Relaxed structures: CaMnBi2

Biaxial strain was applied to CaMnBi2 in the (100) plane. Positive strain is tensile. The atoms and the rest of the lattice relaxed, so that the only stress is the imposed one.

CaMnBi2 (P4/nmm), spin-polarized, relaxed in PBEsol (VASP):
{"group": "P4/nmm", "origin": 2, "cell": {"a": 4.447, "c": 10.531}, "sites": [["Bi", "2b", 0.25, 0.75, 0.5], ["Bi", "2c", 0.25, 0.25, 0.158], ["Ca", "2c", 0.25, 0.25, 0.7431], ["Mn", "2a", 0.25, 0.75, 0]]}

CaMnBi2 (P4/nmm), +1.2% biaxial strain in the (100) plane, spin-polarized, relaxed in PBEsol (VASP):
{"group": "Pmmn", "origin": 2, "cell": {"a": 4.4, "b": 4.501, "c": 10.657}, "sites": [["Bi", "2a", 0.25, 0.25, 0.9979], ["Bi", "2b", 0.25, 0.75, 0.3431], ["Ca", "2b", 0.25, 0.75, 0.7585], ["Mn", "2a", 0.25, 0.25, 0.4978]]}

CaMnBi2 (P4/nmm), +2.4% biaxial strain in the (100) plane, spin-polarized, relaxed in PBEsol (VASP):
{"group": "Pmmn", "origin": 2, "cell": {"a": 4.36, "b": 4.554, "c": 10.783}, "sites": [["Bi", "2a", 0.25, 0.25, 0.996], ["Bi", "2b", 0.25, 0.75, 0.3444], ["Ca", "2b", 0.25, 0.75, 0.7602], ["Mn", "2a", 0.25, 0.25, 0.4958]]}

CaMnBi2 (P4/nmm), +3.6% biaxial strain in the (100) plane, spin-polarized, relaxed in PBEsol (VASP):
{"group": "Pmmn", "origin": 2, "cell": {"a": 4.321, "b": 4.608, "c": 10.91}, "sites": [["Bi", "2a", 0.25, 0.25, 0.9946], ["Bi", "2b", 0.25, 0.75, 0.3458], ["Ca", "2b", 0.25, 0.75, 0.7619], ["Mn", "2a", 0.25, 0.25, 0.4941]]}

CaMnBi2 (P4/nmm), +3.6% biaxial strain in the (100) plane, other dimensions held, spin-polarized, relaxed in PBEsol (VASP):
{"group": "Pmmn", "origin": 2, "cell": {"a": 4.447, "b": 4.608, "c": 10.91}, "sites": [["Bi", "2a", 0.25, 0.25, 0.4975], ["Bi", "2b", 0.25, 0.75, 0.8475], ["Ca", "2b", 0.25, 0.75, 0.2613], ["Mn", "2a", 0.25, 0.25, 0.9967]]}
